Relaxed structures: CdZn2S3

In CdZn2S3, one Zn atom in 16 (site 2 of 2) was replaced by Mg, Al or Au. All runs used one cell of 48 atoms, in which the atoms and the lattice relaxed.

CdZn2S3 (P63mc), relaxed in r2SCAN+D3(BJ):
{"group": "P6_3mc", "cell": {"a": 3.884, "c": 19.365}, "sites": [["Cd", "2b", "1/3", "2/3", 0.6696], ["S", "2b", "1/3", "2/3", 0.1149], ["S", "2b", "1/3", "2/3", 0.4578], ["S", "2b", "1/3", "2/3", 0.7995], ["Zn", "2b", "1/3", "2/3", 0.3378], ["Zn", "2b", "1/3", "2/3", 0.9955]]}

Mg substituting for Zn (site 2 of 2) in CdZn2S3 (P63mc), 1 in 16, relaxed in r2SCAN:
{"group": "P3m1", "cell": {"a": 7.834, "c": 19.465}, "sites": [["Cd", "1a", 0, 0, 0.669], ["Cd", "1c", "2/3", "1/3", 0.1701], ["Cd", "3d", 0.168, 0.3359, 0.1677], ["Cd", "3d", 0.5005, 0.0009, 0.6699], ["Mg", "1a", 0, 0, 0.337], ["S", "1a", 0, 0, 0.1155], ["S", "1a", 0, 0, 0.4617], ["S", "1a", 0, 0, 0.7993], ["S", "1c", "2/3", "1/3", 0.3001], ["S", "1c", "2/3", "1/3", 0.6153], ["S", "1c", "2/3", "1/3", 0.9574], ["S", "3d", 0.0003, 0.5002, 0.4581], ["S", "3d", 0.1665, 0.333, 0.9578], ["S", "3d", 0.1673, 0.3345, 0.6162], ["S", "3d", 0.1713, 0.3425, 0.2976], ["S", "3d", 0.5, 0, 0.7998], ["S", "3d", 0.5011, 0.0022, 0.1143], ["Zn", "1a", 0, 0, 0.9958], ["Zn", "1c", "2/3", "1/3", 0.4956], ["Zn", "1c", "2/3", "1/3", 0.8376], ["Zn", "3d", 0.0014, 0.5007, 0.3378], ["Zn", "3d", 0.1664, 0.3328, 0.8377], ["Zn", "3d", 0.1672, 0.3343, 0.4968], ["Zn", "3d", 0.5002, 0.0004, 0.9948]]}

Mg substituting for Zn (site 2 of 2) in CdZn2S3 (P63mc), 1 in 16, relaxed in PBEsol:
{"group": "P3m1", "cell": {"a": 7.78, "c": 19.317}, "sites": [["Cd", "1a", 0, 0, 0.669], ["Cd", "1c", "2/3", "1/3", 0.1702], ["Cd", "3d", 0.1681, 0.3361, 0.1676], ["Cd", "3d", 0.5005, 0.0009, 0.6701], ["Mg", "1a", 0, 0, 0.3367], ["S", "1a", 0, 0, 0.1158], ["S", "1a", 0, 0, 0.4623], ["S", "1a", 0, 0, 0.7991], ["S", "1c", "2/3", "1/3", 0.3], ["S", "1c", "2/3", "1/3", 0.6156], ["S", "1c", "2/3", "1/3", 0.9575], ["S", "3d", 0, 0.5, 0.7997], ["S", "3d", 0.0003, 0.5001, 0.4582], ["S", "3d", 0.1665, 0.333, 0.9578], ["S", "3d", 0.1673, 0.3346, 0.6166], ["S", "3d", 0.1719, 0.3439, 0.2972], ["S", "3d", 0.5012, 0.0024, 0.1145], ["Zn", "1a", 0, 0, 0.9958], ["Zn", "1c", "2/3", "1/3", 0.4957], ["Zn", "1c", "2/3", "1/3", 0.8373], ["Zn", "3d", 0.0012, 0.5006, 0.3376], ["Zn", "3d", 0.1664, 0.3327, 0.8374], ["Zn", "3d", 0.1673, 0.3346, 0.4969], ["Zn", "3d", 0.5002, 0.0004, 0.9948]]}

Mg substituting for Zn (site 2 of 2) in CdZn2S3 (P63mc), 1 in 16, relaxed in r2SCAN+D3(BJ):
{"group": "P3m1", "cell": {"a": 7.788, "c": 19.383}, "sites": [["Cd", "1a", 0, 0, 0.6692], ["Cd", "1c", "2/3", "1/3", 0.1704], ["Cd", "3d", 0.168, 0.3359, 0.1679], ["Cd", "3d", 0.5005, 0.0009, 0.6702], ["Mg", "1a", 0, 0, 0.337], ["S", "1a", 0, 0, 0.1153], ["S", "1a", 0, 0, 0.4616], ["S", "1a", 0, 0, 0.7993], ["S", "1c", "2/3", "1/3", 0.3001], ["S", "1c", "2/3", "1/3", 0.6151], ["S", "1c", "2/3", "1/3", 0.9574], ["S", "3d", 0, 0.5, 0.7999], ["S", "3d", 0.0003, 0.5002, 0.458], ["S", "3d", 0.1665, 0.333, 0.9577], ["S", "3d", 0.1673, 0.3346, 0.6161], ["S", "3d", 0.1713, 0.3425, 0.2976], ["S", "3d", 0.5011, 0.0022, 0.1141], ["Zn", "1a", 0, 0, 0.9957], ["Zn", "1c", "2/3", "1/3", 0.4955], ["Zn", "1c", "2/3", "1/3", 0.8376], ["Zn", "3d", 0.0012, 0.5006, 0.3378], ["Zn", "3d", 0.1664, 0.3328, 0.8377], ["Zn", "3d", 0.1672, 0.3344, 0.4967], ["Zn", "3d", 0.5002, 0.0004, 0.9947]]}

Al substituting for Zn (site 2 of 2) in CdZn2S3 (P63mc), 1 in 16, spin-polarized, relaxed in r2SCAN:
{"group": "P3m1", "cell": {"a": 7.837, "c": 19.509}, "sites": [["Al", "1a", 0, 0, 0.3374], ["Cd", "1a", 0, 0, 0.6705], ["Cd", "1c", "2/3", "1/3", 0.1679], ["Cd", "3d", 0.0013, 0.5006, 0.6697], ["Cd", "3d", 0.1659, 0.3318, 0.1677], ["S", "1a", 0, 0, 0.1137], ["S", "1a", 0, 0, 0.4551], ["S", "1a", 0, 0, 0.7998], ["S", "1c", "2/3", "1/3", 0.2989], ["S", "1c", "2/3", "1/3", 0.6162], ["S", "1c", "2/3", "1/3", 0.9577], ["S", "3d", 0.0001, 0.5001, 0.7994], ["S", "3d", 0.0004, 0.5002, 0.115], ["S", "3d", 0.1629, 0.3258, 0.3009], ["S", "3d", 0.166, 0.332, 0.6146], ["S", "3d", 0.1669, 0.3338, 0.9576], ["S", "3d", 0.5007, 0.0013, 0.4585], ["Zn", "1a", 0, 0, 0.9938], ["Zn", "1c", "2/3", "1/3", 0.498], ["Zn", "1c", "2/3", "1/3", 0.8375], ["Zn", "3d", 0.1669, 0.3339, 0.8375], ["Zn", "3d", 0.1691, 0.3382, 0.4963], ["Zn", "3d", 0.5, 0.0001, 0.9948], ["Zn", "3d", 0.5028, 0.0055, 0.3393]]}

Al substituting for Zn (site 2 of 2) in CdZn2S3 (P63mc), 1 in 16, spin-polarized, relaxed in PBEsol:
{"group": "P3m1", "cell": {"a": 7.784, "c": 19.347}, "sites": [["Al", "1a", 0, 0, 0.3368], ["Cd", "1a", 0, 0, 0.6704], ["Cd", "1c", "2/3", "1/3", 0.168], ["Cd", "3d", 0.0012, 0.5006, 0.6697], ["Cd", "3d", 0.1659, 0.3319, 0.1678], ["S", "1a", 0, 0, 0.1141], ["S", "1a", 0, 0, 0.4558], ["S", "1a", 0, 0, 0.7997], ["S", "1c", "2/3", "1/3", 0.2987], ["S", "1c", "2/3", "1/3", 0.6166], ["S", "1c", "2/3", "1/3", 0.9578], ["S", "3d", 0.0001, 0.5001, 0.7993], ["S", "3d", 0.0004, 0.5002, 0.1153], ["S", "3d", 0.1644, 0.3288, 0.3004], ["S", "3d", 0.166, 0.3321, 0.615], ["S", "3d", 0.1669, 0.3338, 0.9577], ["S", "3d", 0.5007, 0.0014, 0.4586], ["Zn", "1a", 0, 0, 0.9938], ["Zn", "1c", "2/3", "1/3", 0.4979], ["Zn", "1c", "2/3", "1/3", 0.8372], ["Zn", "3d", 0.1669, 0.3339, 0.8372], ["Zn", "3d", 0.1689, 0.3378, 0.4962], ["Zn", "3d", 0.5001, 0.0001, 0.9949], ["Zn", "3d", 0.5026, 0.0053, 0.339]]}

Al substituting for Zn (site 2 of 2) in CdZn2S3 (P63mc), 1 in 16, spin-polarized, relaxed in r2SCAN+D3(BJ):
{"group": "P3m1", "cell": {"a": 7.79, "c": 19.425}, "sites": [["Al", "1a", 0, 0, 0.3373], ["Cd", "1a", 0, 0, 0.6707], ["Cd", "1c", "2/3", "1/3", 0.1682], ["Cd", "3d", 0.0014, 0.5007, 0.6699], ["Cd", "3d", 0.166, 0.3319, 0.1681], ["S", "1a", 0, 0, 0.1136], ["S", "1a", 0, 0, 0.4551], ["S", "1a", 0, 0, 0.7999], ["S", "1c", "2/3", "1/3", 0.2989], ["S", "1c", "2/3", "1/3", 0.6161], ["S", "1c", "2/3", "1/3", 0.9576], ["S", "3d", 0.0001, 0.5001, 0.7994], ["S", "3d", 0.0004, 0.5002, 0.1148], ["S", "3d", 0.1632, 0.3264, 0.3009], ["S", "3d", 0.166, 0.3319, 0.6144], ["S", "3d", 0.1669, 0.3338, 0.9575], ["S", "3d", 0.5007, 0.0014, 0.4584], ["Zn", "1a", 0, 0, 0.9938], ["Zn", "1c", "2/3", "1/3", 0.4979], ["Zn", "1c", "2/3", "1/3", 0.8375], ["Zn", "3d", 0.167, 0.3339, 0.8376], ["Zn", "3d", 0.169, 0.338, 0.4961], ["Zn", "3d", 0.5001, 0.0001, 0.9948], ["Zn", "3d", 0.5025, 0.005, 0.3392]]}

Au substituting for Zn (site 2 of 2) in CdZn2S3 (P63mc), 1 in 16, spin-polarized, relaxed in r2SCAN:
{"group": "P3m1", "cell": {"a": 7.814, "c": 19.538}, "sites": [["Au", "1a", 0, 0, 0.3389], ["Cd", "1a", 0, 0, 0.6686], ["Cd", "1c", "2/3", "1/3", 0.1702], ["Cd", "3d", 0.1681, 0.3363, 0.1674], ["Cd", "3d", 0.5009, 0.0018, 0.6706], ["S", "1a", 0, 0, 0.115], ["S", "1a", 0, 0, 0.4651], ["S", "1a", 0, 0, 0.7989], ["S", "1c", "2/3", "1/3", 0.2998], ["S", "1c", "2/3", "1/3", 0.6149], ["S", "1c", "2/3", "1/3", 0.957], ["S", "3d", 0.0007, 0.5003, 0.4579], ["S", "3d", 0.1664, 0.3329, 0.9574], ["S", "3d", 0.1679, 0.3359, 0.6167], ["S", "3d", 0.173, 0.346, 0.2962], ["S", "3d", 0.5001, 0.0001, 0.8], ["S", "3d", 0.5013, 0.0027, 0.1135], ["Zn", "1a", 0, 0, 0.9957], ["Zn", "1c", "2/3", "1/3", 0.4955], ["Zn", "1c", "2/3", "1/3", 0.8377], ["Zn", "3d", 0.0007, 0.5004, 0.3383], ["Zn", "3d", 0.1662, 0.3324, 0.8377], ["Zn", "3d", 0.1671, 0.3342, 0.4975], ["Zn", "3d", 0.5003, 0.0005, 0.9945]]}

Au substituting for Zn (site 2 of 2) in CdZn2S3 (P63mc), 1 in 16, spin-polarized, relaxed in PBEsol:
{"group": "P3m1", "cell": {"a": 7.755, "c": 19.385}, "sites": [["Au", "1a", 0, 0, 0.339], ["Cd", "1a", 0, 0, 0.6687], ["Cd", "1c", "2/3", "1/3", 0.1705], ["Cd", "3d", 0.1683, 0.3367, 0.1679], ["Cd", "3d", 0.5009, 0.0018, 0.6707], ["S", "1a", 0, 0, 0.1155], ["S", "1a", 0, 0, 0.4647], ["S", "1a", 0, 0, 0.7986], ["S", "1c", "2/3", "1/3", 0.2997], ["S", "1c", "2/3", "1/3", 0.6151], ["S", "1c", "2/3", "1/3", 0.9571], ["S", "3d", 0.0007, 0.5004, 0.4578], ["S", "3d", 0.1664, 0.3327, 0.9575], ["S", "3d", 0.1679, 0.3359, 0.6168], ["S", "3d", 0.1721, 0.3441, 0.2963], ["S", "3d", 0.5, 0.0001, 0.7998], ["S", "3d", 0.5014, 0.0027, 0.1137], ["Zn", "1a", 0, 0, 0.996], ["Zn", "1c", "2/3", "1/3", 0.4953], ["Zn", "1c", "2/3", "1/3", 0.8375], ["Zn", "3d", 0.0015, 0.5007, 0.3378], ["Zn", "3d", 0.1661, 0.3323, 0.8375], ["Zn", "3d", 0.1671, 0.3343, 0.4973], ["Zn", "3d", 0.5002, 0.0004, 0.9945]]}

Au substituting for Zn (site 2 of 2) in CdZn2S3 (P63mc), 1 in 16, spin-polarized, relaxed in r2SCAN+D3(BJ):
{"group": "P3m1", "cell": {"a": 7.768, "c": 19.458}, "sites": [["Au", "1a", 0, 0, 0.3394], ["Cd", "1a", 0, 0, 0.6687], ["Cd", "1c", "2/3", "1/3", 0.1706], ["Cd", "3d", 0.1682, 0.3364, 0.1677], ["Cd", "3d", 0.501, 0.002, 0.6709], ["S", "1a", 0, 0, 0.1148], ["S", "1a", 0, 0, 0.4653], ["S", "1a", 0, 0, 0.7988], ["S", "1c", "2/3", "1/3", 0.2999], ["S", "1c", "2/3", "1/3", 0.6147], ["S", "1c", "2/3", "1/3", 0.9569], ["S", "3d", 0.0007, 0.5004, 0.4578], ["S", "3d", 0.1664, 0.3328, 0.9573], ["S", "3d", 0.168, 0.3361, 0.6165], ["S", "3d", 0.1729, 0.3459, 0.2962], ["S", "3d", 0.5, 0.0001, 0.8], ["S", "3d", 0.5014, 0.0029, 0.1132], ["Zn", "1a", 0, 0, 0.9957], ["Zn", "1c", "2/3", "1/3", 0.4953], ["Zn", "1c", "2/3", "1/3", 0.8378], ["Zn", "3d", 0.0009, 0.5004, 0.3382], ["Zn", "3d", 0.1661, 0.3323, 0.8377], ["Zn", "3d", 0.1673, 0.3346, 0.4974], ["Zn", "3d", 0.5002, 0.0005, 0.9944]]}
